Crystal record: TaBSe (R-3m)

The starting structure is a calculated one from the Alexandria database (agm003607694).

How was it computed?
r2SCAN+D3(BJ): meta-GGA DFT (our DFT code), gave the structure
HSE06+D3(BJ): hybrid DFT (our DFT code), relaxed for itself
rVV10: plane-wave DFT (our DFT code), relaxed for itself

Computing times, on virtual CPUs of a shared AMD EPYC server
Method | k-points | One run
r2SCAN+D3(BJ) (our DFT code) | 13×13×13 | 80 s on 1 CPU
rVV10 (our DFT code) | 13×13×13 | 55 s on 1 CPU
r2SCAN (VASP) | 13×13×13 | not given
HSEsol (our DFT code) | 11×11×11 | 40 s on 12 CPUs
HSE06+D3(BJ) (our DFT code) | 11×11×11 | 37 s on 12 CPUs
RPA@r2SCAN (VASP) | n/a | not given
One run is the wall time to compute the 6-atom cell from scratch, at fixed geometry with those k-points, plus any analysis of its bands, orbitals and charges, which differs between methods. The RPA's time for a cell covers about twenty starts of its program, on the primitive cell and several k-meshes, which count as one run.

HSE06+D3(BJ) (our DFT code): In tests on layered crystals, this functional made a layer's own lattice about 1% too small, and put the layers about 3% too close. HSE06+D3(BJ) tends to make a metal's bands too wide and its moments too large, so a GGA is often nearer to measurement. The density of states is a broadened average over interpolated bands, and can be 20% or more from the value at the Fermi level itself.

Where are the atoms?
The crystal is trigonal, R-3m (No. 166, hexagonal axes), with a = 3.238 Å, c = 29.519 Å. Its sites are B 6c (0, 0, 0.3338); Se 6c (0, 0, 0.2210); Ta 6c (0, 0, 0.0523).

What does the calculation predict?
Formation energy (eV/atom): r2SCAN+D3(BJ) gives −0.887, HSE06+D3(BJ) gives −0.959, rVV10 gives −0.707
Volume per atom (Å³): r2SCAN+D3(BJ) gives 14.89, HSE06+D3(BJ) gives 14.06, rVV10 gives 15.40
Bulk modulus (GPa): HSE06+D3(BJ) gives 105, rVV10 gives 77
Density of states at E_F (states/eV per atom): r2SCAN+D3(BJ) gives 0.17, HSE06+D3(BJ) gives 0.16, rVV10 gives 0.21
Shear modulus (GPa): HSE06+D3(BJ) gives 82, rVV10 gives 48
Highest phonon at Γ (cm⁻¹): r2SCAN+D3(BJ) gives 663, HSE06+D3(BJ) gives 710, rVV10 gives 616

It has no band gap in r2SCAN+D3(BJ), and the states at the Fermi level are mainly Ta d and Se p. It has none in HSEsol or HSE06+D3(BJ) either.

What is known of its stability?
At 0 K, r2SCAN+D3(BJ) finds no imaginary vibration at the zone centre. The RPA's numerical error is about 5 meV per atom in a crystal with a clear gap and 15 in one without, or at times three times that, so it doesn't resolve smaller differences. In RPA@r2SCAN (VASP), at the r2SCAN+D3(BJ) geometry, this crystal's formation energy from the elements is −0.862 eV/atom.